Relaxed structures: AlBAs2

Biaxial strain was applied to AlBAs2 in the (001) plane. Positive strain is tensile. Indices refer to the conventional cell of the ordered crystal (Cm). The atoms and the rest of the lattice relaxed, so that the only stress is the imposed one.

AlBAs2 (Cm), +0.5% biaxial strain in the (001) plane, relaxed in PBEsol (VASP):
{"group": "Cm", "cell": {"a": 14.727, "b": 3.459, "c": 10.731, "beta": 123.88}, "sites": [["Al", "2a", 0.0358, 0, 0.9763], ["Al", "2a", 0.2642, 0, 0.7268], ["Al", "2a", 0.4355, 0, 0.5929], ["As", "2a", 0.0754, 0, 0.3293], ["As", "2a", 0.1165, 0.5, 0.6304], ["As", "2a", 0.1658, 0.5, 0.9984], ["As", "2a", 0.3622, 0, 0.3206], ["As", "2a", 0.3774, 0, 0.0074], ["As", "2a", 0.3866, 0.5, 0.7039], ["B", "2a", 0.0342, 0.5, 0.3981], ["B", "2a", 0.2841, 0.5, 0.2126], ["B", "2a", 0.4624, 0.5, 0.1032]]}

AlBAs2 (Cm), +1% biaxial strain in the (001) plane, relaxed in PBEsol (VASP):
{"group": "Cm", "cell": {"a": 14.8, "b": 3.477, "c": 10.731, "beta": 124.16}, "sites": [["Al", "2a", 0.0356, 0, 0.9764], ["Al", "2a", 0.2641, 0, 0.725], ["Al", "2a", 0.4366, 0, 0.594], ["As", "2a", 0.0749, 0, 0.3299], ["As", "2a", 0.1172, 0.5, 0.6314], ["As", "2a", 0.1643, 0.5, 0.999], ["As", "2a", 0.3626, 0, 0.3205], ["As", "2a", 0.3779, 0, 0.0065], ["As", "2a", 0.3864, 0.5, 0.7027], ["B", "2a", 0.0339, 0.5, 0.3984], ["B", "2a", 0.2844, 0.5, 0.213], ["B", "2a", 0.4621, 0.5, 0.1032]]}

AlBAs2 (Cm), +1.5% biaxial strain in the (001) plane, relaxed in PBEsol (VASP):
{"group": "Cm", "cell": {"a": 14.873, "b": 3.494, "c": 10.731, "beta": 124.44}, "sites": [["Al", "2a", 0.0352, 0, 0.9763], ["Al", "2a", 0.2639, 0, 0.723], ["Al", "2a", 0.438, 0, 0.5953], ["As", "2a", 0.0742, 0, 0.3304], ["As", "2a", 0.1181, 0.5, 0.6325], ["As", "2a", 0.1628, 0.5, 0.0001], ["As", "2a", 0.3632, 0, 0.3205], ["As", "2a", 0.3784, 0, 0.0055], ["As", "2a", 0.3862, 0.5, 0.7012], ["B", "2a", 0.0336, 0.5, 0.3985], ["B", "2a", 0.2847, 0.5, 0.2136], ["B", "2a", 0.4617, 0.5, 0.1029]]}

AlBAs2 (Cm), +1.5% biaxial strain in the (001) plane, other dimensions held, relaxed in PBEsol (VASP):
{"group": "Cm", "cell": {"a": 14.874, "b": 3.494, "c": 10.783, "beta": 124.04}, "sites": [["Al", "2a", 0.0355, 0, 0.9778], ["Al", "2a", 0.2649, 0, 0.7229], ["Al", "2a", 0.4405, 0, 0.597], ["As", "2a", 0.0715, 0, 0.3256], ["As", "2a", 0.1186, 0.5, 0.6282], ["As", "2a", 0.1645, 0.5, 0.0047], ["As", "2a", 0.3629, 0, 0.323], ["As", "2a", 0.3762, 0, 0.0034], ["As", "2a", 0.3893, 0.5, 0.7042], ["B", "2a", 0.0325, 0.5, 0.3958], ["B", "2a", 0.2847, 0.5, 0.2169], ["B", "2a", 0.4589, 0.5, 0.1004]]}
